Crystal record: NdNiSn (Pnma)

The starting structure is Materials Project mp-20490.

VASP relaxed the atoms and the lattice in PBE, with PBE PAW potentials (Ni_pv, Sn_d, Nd_3), a 520 eV cutoff, Gaussian smearing of 0.1 eV and 4×6×4 k-points along the computed cell's own vectors. The spins are collinear and spin–orbit coupling is left out, so no moment has an orbital part. An atom's moment is the part within a sphere round it, so the atoms' moments needn't add up to the cell's.

Computing times, on virtual CPUs of a shared server
Method | k-points | Work | Runs | Total CPU time
PBE (VASP) | 4×6×4 | 1 cell of 12 atoms, relaxed | 6 | 9.6 h
A total includes any relaxation, mostly from another method's geometry, and further runs for band edges, spin states, other properties or references, whose cells and meshes can differ.

The 4f electrons of Nd are frozen in the core, as in Nd³⁺, so no computed moment includes theirs. By Hund's rules the free ion has 3.27 μB, from spin and orbit together, and a crystal's field can lower that. The PBE formation energy is against the pure elements, each relaxed by the same method, and has no fitted corrections. In a test on known compounds, such values lay typically 0.05 eV per atom from measured enthalpies, and over 0.18 in one case of ten. It doesn't show whether the crystal is stable against other compounds.

The crystal is orthorhombic, Pnma (No. 62), with a = 7.468 Å, b = 4.585 Å, c = 7.678 Å. These and the sites are of the conventional cell, and the computed one has 12 atoms.

Element | Site | Position | Spin moment in PBE, without the 4f electrons of Nd (μB)
Ni | 4c | 0.1924, 3/4, 0.0837 | 0.00
Sn | 4c | 0.1837, 1/4, 0.9110 | 0.00
Nd | 4c | 0.0197, 1/4, 0.3037 | 0.00

Property | Method and value
Net spin moment of the 12-atom cell, without the 4f electrons of Nd | PBE gives 0.00 μB
Formation energy | PBE gives −0.627 eV/atom
Volume | PBE gives 21.91 Å³ per atom

In PBE the state given has no atom with a moment of 0.1 μB or more, and no gap or one of under 0.1 eV. Its spins started with sizes of 1.5 μB on Ni. The crystal was first relaxed from a start with parallel spins, and two other patterns of signs were then tried at that geometry. Both ended with much the same moments as the first. An order that wasn't tried may lie lower. The relaxation kept the symmetry of the atoms and their starting spins. Any distortions of under 0.02 Å were then averaged out.

The measured lattice constant a is 7.325 Å (Rossi et al., 1985), while PBE gives 7.468 Å. The measured lattice constant b is 4.515 Å (Rossi et al., 1985), while PBE gives 4.585 Å. The measured lattice constant c is 7.725 Å (Rossi et al., 1985), while PBE gives 7.678 Å. The measured saturation moment per atom along b is 0.64 μB at 2 K (Beirne, 2002; it includes the orbital moment).